Relaxed structures from a DFT study of Mg on W's site in WSe2 (P63/mmc)

They can include metastable forms and reference structures, such as a clean host or a free molecule. Learned potentials proposed many of the starting structures, and made any amorphous part.

A periodic cell (MgSe76W37, charge -2, atomic moments summing to 1.7 μB), relaxed in r2SCAN+rVV10:
114
Lattice="-11.5501 -8.5737 0 -13.2001 5.7158 0 -6.6001 0 -13.1509" pbc="T T T"
Se -26.344 -1.94 -11.553
Se -16.503 -1.838 -11.557
Se -16.409 -7.677 -11.535
Se -24.734 -4.779 -11.528
Se -21.438 -4.779 -11.515
Se -14.905 -4.793 -11.485
Se -18.151 -4.652 -11.532
Se -23.085 -1.914 -11.526
Se -19.81 -1.857 -11.535
Se -13.229 -1.927 -11.528
Se -9.951 -1.941 -11.537
Se -24.779 0.933 -11.529
Se -11.595 0.928 -11.537
Se -8.33 0.9 -11.523
Se -21.47 0.966 -11.53
Se -18.165 0.979 -11.524
Se -14.857 0.954 -11.533
Se -19.813 3.828 -11.515
Se -16.47 3.785 -11.543
W -14.751 -6.756 -9.863
Mg -18.141 -6.665 -9.863
W -26.38 -3.826 -9.863
W -23.09 -3.823 -9.864
W -13.223 -3.828 -9.863
W -19.837 -3.731 -9.864
W -16.529 -3.676 -9.863
W -24.738 -0.972 -9.863
W -11.587 -0.975 -9.863
W -8.324 -1.009 -9.863
W -21.453 -0.929 -9.863
W -18.149 -0.924 -9.863
W -14.863 -0.941 -9.863
W -23.139 1.887 -9.863
W -19.824 1.923 -9.863
W -16.491 1.907 -9.863
W -13.216 1.889 -9.863
W -9.973 1.872 -9.863
W -18.1 4.686 -9.864
Se -16.408 -7.678 -8.191
Se -21.438 -4.778 -8.212
Se -14.905 -4.793 -8.241
Se -11.578 -4.784 -8.198
Se -18.15 -4.652 -8.195
Se -26.344 -1.94 -8.173
Se -23.085 -1.914 -8.201
Se -19.81 -1.857 -8.192
Se -13.228 -1.927 -8.198
Se -9.95 -1.941 -8.189
Se -16.504 -1.838 -8.17
Se -11.595 0.928 -8.19
Se -8.33 0.901 -8.203
Se -21.47 0.966 -8.197
Se -18.165 0.979 -8.203
Se -14.856 0.953 -8.194
Se -19.813 3.828 -8.212
Se -16.47 3.786 -8.183
Se -13.184 3.795 -8.199
Se -18.148 -6.668 -4.961
Se -14.848 -6.668 -4.954
Se -23.1 -3.809 -4.951
Se -19.802 -3.81 -4.955
Se -16.498 -3.811 -4.956
Se -13.2 -3.813 -4.951
Se -21.452 -0.953 -4.95
Se -18.15 -0.952 -4.952
Se -14.848 -0.952 -4.951
Se -11.55 -0.953 -4.952
Se -8.25 -0.953 -4.957
Se -4.95 -0.952 -4.955
Se -19.8 1.906 -4.953
Se -16.5 1.906 -4.951
Se -13.2 1.907 -4.951
Se -9.9 1.907 -4.956
Se -11.549 -6.668 -4.946
Se -9.901 -3.811 -4.949
Se -14.85 4.765 -4.949
W -13.2 -7.62 -3.283
W -21.451 -4.762 -3.287
W -18.149 -4.762 -3.293
W -14.85 -4.763 -3.287
W -11.55 -4.762 -3.282
W -8.25 -4.764 -3.287
W -23.099 -1.905 -3.282
W -19.801 -1.905 -3.288
W -16.499 -1.906 -3.289
W -13.199 -1.907 -3.287
W -9.898 -1.905 -3.288
W -6.599 -1.904 -3.289
W -18.15 0.954 -3.288
W -14.849 0.954 -3.287
W -11.549 0.954 -3.289
W -8.249 0.953 -3.294
W -4.948 0.954 -3.292
W -16.5 3.812 -3.287
W -13.199 3.812 -3.286
Se -14.851 -6.668 -1.621
Se -11.549 -6.668 -1.614
Se -23.1 -3.81 -1.618
Se -19.799 -3.811 -1.625
Se -16.5 -3.812 -1.624
Se -13.2 -3.811 -1.619
Se -9.898 -3.81 -1.62
Se -6.601 -3.81 -1.623
Se -21.449 -0.952 -1.619
Se -18.149 -0.953 -1.625
Se -14.85 -0.953 -1.624
Se -11.549 -0.952 -1.624
Se -8.249 -0.95 -1.627
Se -4.95 -0.951 -1.624
Se -16.5 1.906 -1.624
Se -13.199 1.907 -1.622
Se -9.898 1.905 -1.626
Se -6.6 1.906 -1.629
Se -14.85 4.764 -1.619

A periodic cell (MgSe76W37), relaxed in r2SCAN+rVV10:
114
Lattice="-11.5501 -8.5737 0 -13.2001 5.7158 0 -6.6001 0 -13.1509" pbc="T T T"
Se -26.317 -1.942 -11.557
Se -16.491 -1.816 -11.563
Se -16.374 -7.685 -11.534
Se -24.726 -4.777 -11.534
Se -21.429 -4.771 -11.52
Se -14.918 -4.8 -11.477
Se -18.143 -4.615 -11.534
Se -23.077 -1.91 -11.526
Se -13.221 -1.929 -11.534
Se -9.941 -1.939 -11.529
Se -19.805 -1.845 -11.538
Se -24.776 0.94 -11.534
Se -11.59 0.932 -11.536
Se -8.318 0.911 -11.522
Se -21.467 0.969 -11.536
Se -18.163 0.983 -11.527
Se -14.846 0.956 -11.533
Se -19.803 3.826 -11.524
Se -16.459 3.781 -11.538
W -14.736 -6.787 -9.863
Mg -18.125 -6.652 -9.863
W -26.363 -3.822 -9.863
W -23.083 -3.826 -9.863
W -13.219 -3.826 -9.863
W -19.84 -3.72 -9.863
W -16.545 -3.646 -9.863
W -24.73 -0.96 -9.864
W -11.585 -0.971 -9.863
W -8.301 -0.987 -9.864
W -21.446 -0.922 -9.863
W -18.139 -0.916 -9.863
W -14.848 -0.943 -9.863
W -23.129 1.881 -9.864
W -19.824 1.928 -9.863
W -16.489 1.903 -9.863
W -13.208 1.902 -9.863
W -9.953 1.869 -9.864
W -18.105 4.683 -9.863
Se -16.374 -7.685 -8.193
Se -21.429 -4.771 -8.207
Se -14.917 -4.801 -8.249
Se -11.576 -4.777 -8.193
Se -18.143 -4.615 -8.193
Se -26.317 -1.941 -8.169
Se -23.077 -1.91 -8.201
Se -13.22 -1.929 -8.192
Se -9.94 -1.939 -8.199
Se -19.806 -1.845 -8.189
Se -16.492 -1.815 -8.163
Se -11.59 0.932 -8.191
Se -8.318 0.911 -8.206
Se -21.467 0.969 -8.191
Se -18.164 0.983 -8.199
Se -14.846 0.956 -8.193
Se -19.803 3.826 -8.203
Se -16.459 3.782 -8.189
Se -13.176 3.797 -8.192
Se -18.148 -6.668 -4.959
Se -14.846 -6.669 -4.952
Se -23.1 -3.809 -4.95
Se -19.801 -3.809 -4.954
Se -16.498 -3.809 -4.955
Se -13.2 -3.813 -4.951
Se -18.15 -0.952 -4.951
Se -14.848 -0.952 -4.951
Se -11.549 -0.952 -4.952
Se -8.25 -0.953 -4.955
Se -4.949 -0.954 -4.952
Se -19.801 1.906 -4.951
Se -16.5 1.906 -4.95
Se -13.2 1.907 -4.951
Se -9.9 1.906 -4.956
Se -11.548 -6.668 -4.945
Se -9.901 -3.811 -4.95
Se -21.451 -0.953 -4.95
Se -14.85 4.765 -4.948
W -13.199 -7.62 -3.283
W -21.45 -4.763 -3.289
W -18.149 -4.762 -3.293
W -14.85 -4.763 -3.287
W -11.55 -4.762 -3.283
W -8.251 -4.763 -3.286
W -23.099 -1.905 -3.282
W -19.8 -1.905 -3.288
W -16.499 -1.905 -3.289
W -13.2 -1.906 -3.288
W -9.899 -1.905 -3.288
W -6.6 -1.905 -3.287
W -18.151 0.953 -3.287
W -14.85 0.954 -3.287
W -11.549 0.954 -3.289
W -8.249 0.954 -3.293
W -4.948 0.953 -3.291
W -16.5 3.811 -3.286
W -13.199 3.811 -3.286
Se -14.851 -6.669 -1.622
Se -11.549 -6.667 -1.616
Se -23.098 -3.812 -1.622
Se -19.799 -3.812 -1.626
Se -16.5 -3.811 -1.625
Se -13.201 -3.809 -1.621
Se -9.899 -3.808 -1.621
Se -6.602 -3.811 -1.623
Se -21.447 -0.952 -1.62
Se -18.149 -0.953 -1.625
Se -14.85 -0.953 -1.625
Se -11.55 -0.952 -1.625
Se -4.95 -0.951 -1.624
Se -8.249 -0.95 -1.627
Se -16.5 1.905 -1.623
Se -13.199 1.906 -1.624
Se -9.898 1.905 -1.626
Se -6.599 1.906 -1.629
Se -14.85 4.763 -1.62

A periodic cell (MgSe76W37, charge -1, atomic moments summing to 0.8 μB), relaxed in r2SCAN+rVV10:
114
Lattice="-11.5501 -8.5737 0 -13.2001 5.7158 0 -6.6001 0 -13.1509" pbc="T T T"
Se -16.403 -7.689 -11.536
Se -24.735 -4.776 -11.529
Se -21.438 -4.778 -11.512
Se -14.896 -4.788 -11.498
Se -18.161 -4.651 -11.526
Se -26.351 -1.938 -11.545
Se -23.09 -1.912 -11.529
Se -13.233 -1.926 -11.53
Se -9.967 -1.949 -11.544
Se -19.817 -1.849 -11.537
Se -16.507 -1.845 -11.549
Se -24.78 0.931 -11.53
Se -11.608 0.926 -11.54
Se -8.352 0.889 -11.524
Se -21.472 0.969 -11.532
Se -18.17 0.978 -11.528
Se -14.86 0.951 -11.534
Se -19.815 3.841 -11.503
Se -16.463 3.774 -11.546
Mg -18.144 -6.67 -9.863
W -14.763 -6.731 -9.864
W -26.384 -3.832 -9.863
W -23.092 -3.818 -9.863
W -13.226 -3.827 -9.863
W -19.828 -3.723 -9.863
W -16.521 -3.698 -9.863
W -24.74 -0.969 -9.863
W -11.591 -0.976 -9.863
W -8.36 -1.009 -9.864
W -21.462 -0.925 -9.863
W -18.157 -0.923 -9.863
W -14.862 -0.942 -9.863
W -23.14 1.886 -9.864
W -19.825 1.921 -9.864
W -16.498 1.897 -9.863
W -13.221 1.894 -9.863
W -9.992 1.869 -9.863
W -18.074 4.696 -9.864
Se -16.403 -7.69 -8.192
Se -21.438 -4.778 -8.214
Se -14.895 -4.789 -8.228
Se -11.58 -4.785 -8.197
Se -18.16 -4.651 -8.2
Se -26.351 -1.938 -8.182
Se -23.09 -1.912 -8.198
Se -13.232 -1.926 -8.196
Se -9.966 -1.949 -8.183
Se -19.817 -1.849 -8.19
Se -16.506 -1.845 -8.178
Se -11.608 0.926 -8.187
Se -8.352 0.89 -8.203
Se -21.472 0.969 -8.195
Se -18.17 0.978 -8.199
Se -14.86 0.951 -8.193
Se -19.815 3.841 -8.224
Se -16.463 3.775 -8.181
Se -13.185 3.798 -8.198
Se -18.149 -6.668 -4.959
Se -14.847 -6.668 -4.953
Se -23.099 -3.809 -4.95
Se -19.801 -3.809 -4.954
Se -16.498 -3.81 -4.955
Se -18.15 -0.953 -4.952
Se -14.849 -0.953 -4.95
Se -11.55 -0.953 -4.951
Se -8.25 -0.953 -4.956
Se -4.949 -0.953 -4.954
Se -19.8 1.907 -4.953
Se -16.5 1.906 -4.951
Se -13.2 1.907 -4.951
Se -9.9 1.907 -4.955
Se -11.549 -6.668 -4.946
Se -13.199 -3.812 -4.95
Se -9.901 -3.812 -4.949
Se -21.452 -0.953 -4.95
Se -14.85 4.766 -4.949
W -13.2 -7.62 -3.283
W -21.45 -4.762 -3.288
W -18.149 -4.762 -3.292
W -14.849 -4.763 -3.287
W -11.55 -4.763 -3.282
W -8.249 -4.763 -3.288
W -23.099 -1.905 -3.283
W -19.8 -1.904 -3.288
W -16.499 -1.906 -3.289
W -13.199 -1.906 -3.287
W -9.899 -1.905 -3.288
W -6.6 -1.905 -3.289
W -18.15 0.953 -3.289
W -14.849 0.953 -3.287
W -11.55 0.954 -3.288
W -8.249 0.953 -3.294
W -4.948 0.953 -3.292
W -16.5 3.812 -3.287
W -13.199 3.812 -3.287
Se -14.852 -6.668 -1.622
Se -11.549 -6.668 -1.616
Se -23.099 -3.811 -1.62
Se -19.799 -3.811 -1.626
Se -16.5 -3.811 -1.625
Se -13.2 -3.81 -1.62
Se -9.898 -3.809 -1.621
Se -6.6 -3.81 -1.624
Se -21.448 -0.952 -1.62
Se -18.149 -0.953 -1.625
Se -14.85 -0.953 -1.624
Se -11.549 -0.952 -1.624
Se -8.249 -0.95 -1.627
Se -4.95 -0.951 -1.625
Se -16.5 1.906 -1.624
Se -13.199 1.907 -1.623
Se -9.898 1.905 -1.627
Se -6.6 1.906 -1.629
Se -14.85 4.763 -1.62

A periodic cell (MgSe76W37, charge -4), relaxed in r2SCAN+rVV10:
114
Lattice="-11.5501 -8.5737 0 -13.2001 5.7158 0 -6.6001 0 -13.1509" pbc="T T T"
Se -16.428 -7.663 -11.525
Se -24.729 -4.775 -11.523
Se -21.429 -4.775 -11.506
Se -14.877 -4.782 -11.5
Se -18.153 -4.673 -11.532
Se -26.358 -1.93 -11.545
Se -23.081 -1.908 -11.523
Se -19.803 -1.858 -11.542
Se -16.503 -1.862 -11.55
Se -13.222 -1.921 -11.525
Se -9.943 -1.93 -11.542
Se -24.767 0.936 -11.523
Se -11.587 0.929 -11.544
Se -8.326 0.907 -11.53
Se -21.461 0.972 -11.525
Se -18.153 0.975 -11.521
Se -14.85 0.951 -11.529
Se -19.802 3.835 -11.505
Se -16.463 3.791 -11.544
Mg -18.156 -6.668 -9.861
W -14.757 -6.706 -9.86
W -26.379 -3.823 -9.861
W -23.083 -3.817 -9.862
W -13.215 -3.824 -9.861
W -19.826 -3.719 -9.863
W -16.482 -3.71 -9.862
W -24.737 -0.976 -9.861
W -11.577 -0.968 -9.861
W -8.322 -1.022 -9.862
W -21.44 -0.925 -9.862
W -18.147 -0.931 -9.862
W -14.868 -0.943 -9.862
W -23.132 1.903 -9.861
W -19.807 1.924 -9.862
W -16.48 1.911 -9.862
W -13.205 1.885 -9.862
W -9.992 1.878 -9.863
W -18.082 4.697 -9.862
Se -16.427 -7.664 -8.197
Se -21.429 -4.775 -8.218
Se -14.877 -4.781 -8.222
Se -11.566 -4.78 -8.198
Se -18.151 -4.674 -8.196
Se -26.357 -1.93 -8.178
Se -23.08 -1.909 -8.2
Se -19.802 -1.859 -8.183
Se -16.503 -1.863 -8.174
Se -13.222 -1.921 -8.198
Se -9.943 -1.93 -8.181
Se -11.586 0.93 -8.18
Se -8.326 0.908 -8.192
Se -21.46 0.972 -8.199
Se -18.153 0.975 -8.203
Se -14.85 0.951 -8.195
Se -19.802 3.835 -8.219
Se -16.463 3.791 -8.179
Se -13.178 3.8 -8.2
Se -18.149 -6.668 -4.964
Se -14.849 -6.669 -4.958
Se -23.101 -3.808 -4.951
Se -19.803 -3.81 -4.958
Se -16.499 -3.812 -4.961
Se -13.199 -3.812 -4.953
Se -18.152 -0.953 -4.953
Se -14.848 -0.953 -4.952
Se -11.549 -0.955 -4.954
Se -8.25 -0.953 -4.96
Se -4.949 -0.95 -4.96
Se -19.802 1.905 -4.953
Se -16.5 1.907 -4.952
Se -13.199 1.908 -4.953
Se -9.898 1.908 -4.96
Se -14.849 4.766 -4.952
Se -11.549 -6.668 -4.946
Se -9.901 -3.813 -4.949
Se -21.452 -0.954 -4.949
W -13.202 -7.62 -3.282
W -21.452 -4.762 -3.285
W -18.149 -4.761 -3.295
W -14.851 -4.764 -3.288
W -11.55 -4.762 -3.28
W -8.25 -4.765 -3.285
W -23.099 -1.906 -3.279
W -19.803 -1.906 -3.285
W -16.5 -1.909 -3.29
W -13.199 -1.908 -3.284
W -9.898 -1.906 -3.287
W -6.598 -1.903 -3.289
W -18.15 0.955 -3.287
W -14.848 0.955 -3.287
W -11.548 0.953 -3.291
W -8.249 0.951 -3.295
W -4.948 0.953 -3.292
W -16.5 3.813 -3.288
W -13.199 3.812 -3.285
Se -14.852 -6.668 -1.618
Se -11.551 -6.668 -1.61
Se -23.1 -3.81 -1.612
Se -19.798 -3.812 -1.622
Se -16.501 -3.812 -1.621
Se -13.201 -3.812 -1.614
Se -9.9 -3.81 -1.615
Se -6.6 -3.809 -1.62
Se -21.45 -0.954 -1.612
Se -18.148 -0.953 -1.623
Se -14.851 -0.953 -1.623
Se -11.548 -0.952 -1.621
Se -8.248 -0.951 -1.625
Se -4.949 -0.95 -1.621
Se -16.499 1.907 -1.622
Se -13.197 1.905 -1.619
Se -9.897 1.903 -1.625
Se -6.6 1.907 -1.629
Se -14.851 4.765 -1.615

A periodic cell (MgSe76W37, charge -3, atomic moments summing to 0.8 μB), relaxed in r2SCAN+rVV10:
114
Lattice="-11.5501 -8.5737 0 -13.2001 5.7158 0 -6.6001 0 -13.1509" pbc="T T T"
Se -16.421 -7.661 -11.524
Se -24.731 -4.761 -11.524
Se -21.428 -4.767 -11.504
Se -14.884 -4.768 -11.507
Se -18.16 -4.643 -11.525
Se -26.36 -1.917 -11.538
Se -23.085 -1.898 -11.526
Se -13.232 -1.911 -11.523
Se -9.958 -1.926 -11.541
Se -19.813 -1.833 -11.54
Se -16.509 -1.843 -11.541
Se -24.775 0.946 -11.525
Se -11.605 0.939 -11.541
Se -8.349 0.91 -11.521
Se -21.468 0.989 -11.525
Se -18.163 0.995 -11.524
Se -14.859 0.965 -11.531
Se -16.464 3.798 -11.543
Se -19.811 3.855 -11.504
W -14.77 -6.689 -9.861
Mg -18.151 -6.65 -9.859
W -26.38 -3.816 -9.861
W -23.085 -3.803 -9.861
W -13.226 -3.817 -9.861
W -19.821 -3.696 -9.861
W -16.492 -3.705 -9.861
W -24.736 -0.963 -9.861
W -11.588 -0.958 -9.861
W -8.34 -1.003 -9.861
W -21.453 -0.909 -9.861
W -18.159 -0.905 -9.861
W -14.87 -0.925 -9.861
W -23.141 1.91 -9.861
W -19.816 1.941 -9.861
W -16.49 1.921 -9.861
W -13.218 1.902 -9.861
W -9.999 1.878 -9.861
W -18.082 4.714 -9.861
Se -16.42 -7.661 -8.196
Se -21.428 -4.766 -8.219
Se -14.884 -4.768 -8.215
Se -11.574 -4.771 -8.197
Se -18.16 -4.643 -8.197
Se -26.36 -1.917 -8.184
Se -23.085 -1.898 -8.196
Se -13.232 -1.911 -8.198
Se -9.958 -1.927 -8.181
Se -19.813 -1.833 -8.182
Se -16.509 -1.843 -8.181
Se -11.605 0.939 -8.18
Se -8.35 0.91 -8.2
Se -21.468 0.989 -8.197
Se -18.163 0.995 -8.197
Se -14.86 0.965 -8.19
Se -16.464 3.798 -8.179
Se -13.181 3.813 -8.197
Se -19.811 3.855 -8.218
Se -18.148 -6.668 -4.962
Se -14.847 -6.668 -4.955
Se -23.1 -3.808 -4.95
Se -19.801 -3.81 -4.957
Se -16.498 -3.811 -4.957
Se -13.198 -3.813 -4.95
Se -18.151 -0.953 -4.953
Se -14.848 -0.953 -4.951
Se -11.549 -0.953 -4.952
Se -8.25 -0.953 -4.958
Se -4.948 -0.952 -4.957
Se -19.801 1.905 -4.953
Se -16.5 1.906 -4.951
Se -13.2 1.908 -4.951
Se -9.9 1.907 -4.958
Se -14.849 4.766 -4.95
Se -11.549 -6.668 -4.945
Se -9.901 -3.813 -4.948
Se -21.453 -0.953 -4.949
W -13.201 -7.62 -3.281
W -21.451 -4.762 -3.286
W -18.15 -4.762 -3.293
W -14.85 -4.764 -3.286
W -11.55 -4.763 -3.279
W -8.25 -4.764 -3.284
W -23.099 -1.905 -3.279
W -19.801 -1.906 -3.286
W -16.5 -1.907 -3.288
W -13.199 -1.907 -3.284
W -9.898 -1.906 -3.286
W -6.599 -1.905 -3.288
W -18.15 0.953 -3.287
W -14.849 0.953 -3.286
W -11.549 0.954 -3.288
W -8.25 0.953 -3.294
W -4.948 0.954 -3.291
W -16.5 3.812 -3.286
W -13.199 3.812 -3.284
Se -14.852 -6.668 -1.617
Se -11.55 -6.669 -1.609
Se -23.099 -3.811 -1.614
Se -19.798 -3.812 -1.622
Se -16.501 -3.812 -1.622
Se -13.201 -3.811 -1.614
Se -9.899 -3.809 -1.614
Se -6.599 -3.809 -1.62
Se -21.449 -0.953 -1.614
Se -18.149 -0.954 -1.622
Se -14.851 -0.953 -1.621
Se -11.548 -0.952 -1.62
Se -8.248 -0.95 -1.624
Se -4.95 -0.95 -1.622
Se -16.5 1.906 -1.621
Se -13.199 1.906 -1.619
Se -9.898 1.904 -1.624
Se -6.6 1.906 -1.627
Se -14.851 4.764 -1.615

A periodic cell (MgSe36W17, charge +1, net moment 1 μB), relaxed in HSE06:
54
Lattice="9.9001 0 0 4.95 8.5737 0 0 0 13.1509" pbc="T T T"
Se 1.76 0.868 1.615
Se 4.984 0.943 1.608
Se 8.222 0.928 1.628
Se 9.884 3.956 1.619
Se 4.964 6.677 1.646
Se 8.291 6.697 1.556
Se 11.553 6.704 1.601
Se 3.257 3.785 1.676
Se 6.626 3.809 1.657
W 3.37 1.817 3.288
W 6.562 1.875 3.294
Mg 9.947 1.938 3.286
W 4.95 4.757 3.287
W 8.22 4.909 3.29
W 11.513 4.874 3.287
W 6.698 7.519 3.284
W 9.911 7.63 3.287
W 13.163 7.591 3.281
Se 8.221 0.933 4.946
Se 3.255 3.788 4.899
Se 6.626 3.813 4.923
Se 4.961 6.679 4.922
Se 1.754 0.869 4.954
Se 4.977 0.94 4.97
Se 9.886 3.962 4.96
Se 8.289 6.699 5.018
Se 11.557 6.708 4.97
Se 3.312 1.91 8.213
Se 6.612 1.909 8.213
Se 9.913 1.911 8.212
Se 4.96 4.768 8.214
Se 8.262 4.769 8.213
Se 11.561 4.768 8.211
Se 6.611 7.627 8.215
Se 9.912 7.63 8.217
Se 13.213 7.629 8.213
W 1.668 0.963 9.864
W 4.967 0.967 9.864
W 8.268 0.965 9.863
W 3.314 3.82 9.863
W 6.617 3.821 9.862
W 9.917 3.823 9.861
W 4.966 6.68 9.864
W 8.265 6.679 9.862
W 11.569 6.678 9.861
Se 3.31 1.912 11.515
Se 6.614 1.912 11.513
Se 9.912 1.914 11.513
Se 4.959 4.768 11.511
Se 8.261 4.77 11.51
Se 11.561 4.771 11.512
Se 6.611 7.628 11.512
Se 9.914 7.627 11.508
Se 13.21 7.629 11.512

A periodic cell (MgSe36W17), relaxed in HSE06:
54
Lattice="9.9001 0 0 4.95 8.5737 0 0 0 13.1509" pbc="T T T"
Se 1.77 0.865 1.625
Se 4.985 0.937 1.593
Se 8.223 0.933 1.644
Se 9.888 3.969 1.627
Se 8.293 6.697 1.55
Se 11.553 6.715 1.592
Se 3.244 3.78 1.685
Se 6.621 3.81 1.657
Se 4.959 6.675 1.65
W 3.397 1.803 3.288
W 6.549 1.88 3.287
Mg 9.955 1.942 3.287
W 4.946 4.756 3.287
W 8.198 4.919 3.289
W 11.515 4.907 3.287
W 6.696 7.497 3.285
W 9.91 7.63 3.287
W 13.164 7.577 3.288
Se 1.769 0.866 4.946
Se 8.224 0.931 4.931
Se 3.244 3.78 4.889
Se 6.62 3.809 4.919
Se 9.888 3.97 4.95
Se 4.96 6.675 4.923
Se 4.987 0.935 4.982
Se 8.292 6.699 5.024
Se 11.553 6.713 4.982
Se 3.311 1.911 8.211
Se 6.612 1.912 8.211
Se 9.913 1.912 8.21
Se 4.958 4.768 8.212
Se 8.26 4.769 8.212
Se 11.561 4.769 8.21
Se 6.61 7.628 8.214
Se 9.913 7.63 8.216
Se 13.212 7.629 8.211
W 1.667 0.964 9.863
W 4.967 0.968 9.863
W 8.268 0.965 9.863
W 3.314 3.82 9.863
W 6.615 3.821 9.863
W 9.917 3.822 9.862
W 4.965 6.678 9.862
W 8.265 6.679 9.862
W 11.57 6.678 9.862
Se 3.311 1.911 11.515
Se 6.613 1.911 11.514
Se 9.912 1.913 11.515
Se 4.959 4.767 11.513
Se 8.261 4.768 11.511
Se 11.562 4.769 11.514
Se 6.61 7.627 11.512
Se 9.914 7.628 11.509
Se 13.212 7.628 11.513

A periodic cell (MgSe36W17, charge -2, net moment 2 μB), relaxed in HSE06:
54
Lattice="9.9001 0 0 4.95 8.5737 0 0 0 13.1509" pbc="T T T"
Se 1.732 0.895 1.619
Se 4.965 0.934 1.578
Se 8.199 0.924 1.634
Se 9.892 3.922 1.616
Se 8.274 6.688 1.592
Se 11.54 6.7 1.583
Se 3.261 3.789 1.673
Se 6.612 3.809 1.653
Se 4.953 6.675 1.651
W 3.393 1.832 3.285
W 6.516 1.875 3.283
Mg 9.928 1.93 3.285
W 4.941 4.756 3.284
W 8.227 4.861 3.284
W 11.533 4.881 3.283
W 6.664 7.551 3.284
W 9.909 7.632 3.284
W 13.141 7.562 3.285
Se 1.733 0.895 4.949
Se 8.2 0.921 4.936
Se 3.26 3.79 4.896
Se 6.613 3.809 4.914
Se 4.954 6.674 4.92
Se 4.968 0.932 4.991
Se 9.892 3.921 4.953
Se 8.275 6.688 4.977
Se 11.539 6.697 4.985
Se 3.298 1.904 8.204
Se 6.601 1.903 8.204
Se 9.899 1.905 8.204
Se 4.948 4.762 8.205
Se 8.249 4.761 8.204
Se 11.547 4.761 8.202
Se 6.597 7.621 8.204
Se 9.899 7.623 8.209
Se 13.2 7.624 8.202
W 1.654 0.955 9.859
W 4.954 0.961 9.861
W 8.254 0.956 9.86
W 3.302 3.812 9.86
W 6.603 3.812 9.86
W 9.903 3.816 9.86
W 4.952 6.672 9.86
W 8.25 6.67 9.86
W 11.558 6.67 9.858
Se 3.296 1.903 11.517
Se 6.603 1.903 11.518
Se 9.9 1.904 11.516
Se 4.949 4.761 11.514
Se 8.249 4.761 11.514
Se 11.549 4.762 11.515
Se 6.598 7.622 11.516
Se 9.901 7.619 11.51
Se 13.199 7.623 11.516

A periodic cell (MgSe36W17, charge -3, net moment 1 μB), relaxed in HSE06:
54
Lattice="9.9001 0 0 4.95 8.5737 0 0 0 13.1509" pbc="T T T"
Se 1.72 0.902 1.629
Se 4.946 0.941 1.608
Se 8.18 0.915 1.645
Se 6.6 3.817 1.647
Se 9.884 3.889 1.621
Se 8.275 6.67 1.599
Se 11.527 6.666 1.599
Se 3.287 3.813 1.652
Se 4.951 6.7 1.668
W 3.363 1.892 3.288
W 6.512 1.9 3.287
Mg 9.916 1.924 3.292
W 4.944 4.771 3.288
W 8.219 4.837 3.286
W 11.553 4.828 3.287
W 6.694 7.568 3.288
W 9.892 7.604 3.287
W 13.107 7.561 3.289
Se 1.723 0.899 4.948
Se 8.179 0.912 4.934
Se 3.287 3.813 4.923
Se 6.601 3.817 4.925
Se 4.952 6.698 4.911
Se 4.946 0.94 4.967
Se 9.884 3.887 4.953
Se 8.276 6.668 4.975
Se 11.526 6.663 4.976
Se 3.299 1.905 8.2
Se 6.601 1.904 8.2
Se 9.9 1.906 8.2
Se 4.949 4.764 8.201
Se 8.25 4.761 8.2
Se 11.548 4.761 8.199
Se 6.598 7.621 8.2
Se 9.9 7.623 8.206
Se 13.199 7.624 8.198
W 1.656 0.955 9.857
W 4.954 0.962 9.859
W 8.254 0.956 9.857
W 3.302 3.813 9.857
W 6.604 3.813 9.857
W 9.904 3.817 9.858
W 4.953 6.674 9.857
W 8.25 6.67 9.857
W 11.558 6.669 9.857
Se 3.297 1.904 11.516
Se 6.603 1.903 11.516
Se 9.9 1.904 11.514
Se 4.95 4.763 11.513
Se 8.248 4.761 11.514
Se 11.549 4.762 11.515
Se 6.599 7.622 11.514
Se 9.901 7.62 11.509
Se 13.199 7.623 11.514

A periodic cell (MgSe36W17, charge -4), relaxed in HSE06:
54
Lattice="9.9001 0 0 4.95 8.5737 0 0 0 13.1509" pbc="T T T"
Se 1.709 0.911 1.618
Se 4.962 0.938 1.57
Se 8.192 0.919 1.613
Se 6.605 3.813 1.636
Se 9.896 3.894 1.612
Se 4.956 6.668 1.641
Se 8.265 6.682 1.61
Se 11.545 6.692 1.579
Se 3.276 3.796 1.653
W 3.386 1.849 3.275
W 6.505 1.886 3.271
Mg 9.901 1.905 3.274
W 4.944 4.756 3.274
W 8.238 4.826 3.271
W 11.542 4.859 3.273
W 13.146 7.546 3.278
W 6.643 7.572 3.278
W 9.911 7.631 3.274
Se 1.715 0.908 4.936
Se 8.195 0.917 4.934
Se 3.276 3.797 4.895
Se 6.609 3.813 4.904
Se 9.896 3.885 4.931
Se 4.955 6.664 4.916
Se 8.267 6.679 4.938
Se 4.965 0.937 4.977
Se 11.543 6.689 4.971
Se 3.299 1.903 8.187
Se 6.603 1.9 8.186
Se 9.901 1.907 8.19
Se 4.95 4.762 8.186
Se 8.248 4.761 8.189
Se 11.549 4.761 8.188
Se 6.596 7.617 8.188
Se 9.901 7.621 8.194
Se 13.2 7.625 8.184
W 1.658 0.952 9.846
W 4.955 0.962 9.848
W 8.255 0.956 9.848
W 3.304 3.813 9.848
W 6.603 3.808 9.847
W 9.903 3.82 9.85
W 4.95 6.672 9.848
W 8.249 6.669 9.848
W 11.56 6.67 9.847
Se 3.298 1.903 11.508
Se 6.604 1.9 11.512
Se 9.903 1.905 11.505
Se 4.951 4.762 11.509
Se 8.244 4.761 11.506
Se 11.55 4.762 11.507
Se 6.597 7.62 11.507
Se 9.902 7.62 11.502
Se 13.199 7.625 11.508
